Relaxed structures: BaTiO3

In BaTiO3, a fraction x of the Ba atoms was replaced by Pb. Every composition used one cell of 10 atoms with 2 of these sites, and the atoms and the lattice relaxed.

BaPbTi2O6 (I4mm), relaxed in PBE:
{"group": "I4mm", "cell": {"a": 5.486, "c": 9.428}, "sites": [["Ba", "2a", 0, 0, 0.1869], ["O", "4b", 0, 0.5, 0.2498], ["O", "8c", 0.2465, 0.2465, 0.4834], ["Pb", "2a", 0, 0, 0.6482], ["Ti", "4b", 0, 0.5, 0.4358]]}
